Relaxed structures: CdHg2SeTe2

Films of CdHg2SeTe2 with (010) faces were cut to different thicknesses. Each has the bulk's composition, and bare surfaces. Indices refer to the conventional cell of the ordered crystal (Cmc21). The in-plane lattice was held at the bulk's, and all atoms relaxed.

CdHg2SeTe2 (Cmc21), relaxed in PBEsol:
{"group": "Cmc2_1", "cell": {"a": 13.492, "b": 7.79, "c": 7.384}, "sites": [["Cd", "4a", 0, 0.3503, 0.4752], ["Hg", "8b", 0.1616, 0.174, 0.0002], ["Se", "4a", 0, 0.3388, 0.1172], ["Te", "8b", 0.1629, 0.1691, 0.6184]]}

The (010) surface of CdHg2SeTe2 (Cmc21), 3.9 Å film, relaxed in r2SCAN:
12
Lattice="13.6275 0 0 0 7.4541 0 0 0 14.5635" pbc="T T F"
Te 2.295 4.782 6.183
Te 11.333 4.782 6.183
Se 6.814 4.786 6.478
Cd 0 3.419 7.023
Hg 4.6 3.524 7.144
Hg 9.028 3.524 7.144
Hg 2.214 7.251 7.419
Hg 11.413 7.251 7.419
Cd 6.814 7.146 7.54
Se 0 1.059 8.086
Te 4.519 1.055 8.381
Te 9.109 1.055 8.381

The (010) surface of CdHg2SeTe2 (Cmc21), 3.9 Å film, relaxed in PBEsol:
12
Lattice="13.4911 0 0 0 7.3838 0 0 0 14.5635" pbc="T T F"
Te 2.264 4.741 6.189
Te 11.227 4.741 6.189
Se 6.746 4.741 6.439
Cd 0 3.378 7.035
Hg 4.556 3.492 7.127
Hg 8.935 3.492 7.127
Hg 2.19 7.183 7.436
Hg 11.301 7.183 7.436
Cd 6.746 7.07 7.528
Se 0 1.049 8.125
Te 4.481 1.049 8.374
Te 9.01 1.049 8.374

The (010) surface of CdHg2SeTe2 (Cmc21), 7.8 Å film, relaxed in r2SCAN:
24
Lattice="13.6275 0 0 0 7.4541 0 0 0 18.459" pbc="T T F"
Te 2.248 4.536 6.33
Te 11.379 4.536 6.33
Se 6.814 4.573 6.47
Cd 6.814 6.99 7.289
Hg 2.17 7.056 7.337
Hg 11.458 7.056 7.337
Cd 0 3.725 7.847
Hg 4.583 4.072 7.823
Hg 9.044 4.072 7.823
Te 4.527 1.033 7.88
Te 9.1 1.033 7.88
Se 0 0.955 8.087
Se 0 4.683 10.372
Hg 4.583 0.345 10.636
Hg 9.044 0.345 10.636
Te 4.527 4.76 10.579
Te 9.1 4.76 10.579
Cd 0 7.452 10.612
Hg 2.17 3.329 11.122
Hg 11.458 3.329 11.122
Cd 6.814 3.263 11.17
Se 6.814 0.846 11.989
Te 2.248 0.809 12.129
Te 11.379 0.809 12.129

The (010) surface of CdHg2SeTe2 (Cmc21), 7.8 Å film, relaxed in PBEsol:
24
Lattice="13.4911 0 0 0 7.3838 0 0 0 18.459" pbc="T T F"
Te 2.221 4.493 6.359
Te 11.27 4.493 6.359
Se 6.746 4.523 6.468
Cd 6.746 6.917 7.303
Hg 2.155 7.003 7.352
Hg 11.336 7.003 7.352
Hg 4.544 4.001 7.822
Hg 8.947 4.001 7.822
Te 4.491 1.031 7.91
Te 9 1.031 7.91
Cd 0 3.711 7.881
Se 0 0.961 8.076
Se 0 4.653 10.383
Te 4.491 4.722 10.549
Te 9 4.722 10.549
Cd 0 0.019 10.578
Hg 4.544 0.309 10.637
Hg 8.947 0.309 10.637
Hg 2.155 3.311 11.107
Hg 11.336 3.311 11.107
Cd 6.746 3.225 11.156
Se 6.746 0.831 11.991
Te 2.221 0.802 12.1
Te 11.27 0.802 12.1

The (010) surface of CdHg2SeTe2 (Cmc21), 11.7 Å film, relaxed in r2SCAN:
36
Lattice="13.6275 0 0 0 7.4541 0 0 0 22.3546" pbc="T T F"
Te 2.196 4.509 6.336
Te 11.431 4.509 6.336
Se 6.814 4.568 6.363
Cd 6.814 6.966 7.236
Hg 2.214 7.04 7.318
Hg 11.413 7.04 7.318
Hg 4.59 4.001 7.687
Hg 9.038 4.001 7.687
Te 4.551 1.006 7.918
Te 9.076 1.006 7.918
Cd 0 3.678 7.943
Se 0 0.925 8.015
Se 0 4.667 10.433
Te 4.577 4.667 10.469
Te 9.051 4.667 10.469
Cd 0 7.349 10.494
Hg 4.615 0.063 10.624
Hg 9.013 0.063 10.624
Hg 2.199 3.79 11.73
Hg 11.428 3.79 11.73
Te 2.237 0.94 11.885
Se 6.814 0.94 11.922
Te 11.391 0.94 11.885
Cd 6.814 3.622 11.86
Se 6.814 4.652 14.339
Te 2.263 4.733 14.436
Te 11.365 4.733 14.436
Cd 6.814 7.405 14.411
Hg 2.224 0.274 14.668
Hg 11.403 0.274 14.668
Hg 4.6 3.313 15.037
Hg 9.028 3.313 15.037
Cd 0 3.239 15.119
Se 0 0.841 15.991
Te 4.617 0.782 16.018
Te 9.01 0.782 16.018

The (010) surface of CdHg2SeTe2 (Cmc21), 11.7 Å film, relaxed in PBEsol:
36
Lattice="13.4911 0 0 0 7.3838 0 0 0 22.3546" pbc="T T F"
Te 2.179 4.467 6.379
Se 6.746 4.519 6.393
Te 11.312 4.467 6.379
Cd 6.746 6.896 7.276
Hg 2.188 6.985 7.351
Hg 11.303 6.985 7.351
Hg 4.552 3.942 7.724
Hg 8.939 3.942 7.724
Se 0 0.93 8.038
Te 4.508 1.003 7.959
Te 8.983 1.003 7.959
Cd 0 3.662 7.97
Se 0 4.622 10.442
Te 4.534 4.62 10.473
Te 8.957 4.62 10.473
Cd 0 7.283 10.493
Hg 4.568 0.058 10.635
Hg 8.923 0.058 10.635
Hg 2.177 3.749 11.719
Hg 11.314 3.749 11.719
Te 2.212 0.928 11.882
Se 6.746 0.93 11.912
Te 11.279 0.928 11.882
Cd 6.746 3.591 11.861
Se 6.746 4.622 14.317
Te 2.237 4.695 14.395
Te 11.254 4.695 14.395
Cd 6.746 7.354 14.384
Hg 2.194 0.25 14.63
Hg 11.297 0.25 14.63
Hg 4.558 3.293 15.003
Hg 8.933 3.293 15.003
Cd 0 3.204 15.079
Se 0 0.827 15.962
Te 4.567 0.775 15.975
Te 8.924 0.775 15.975
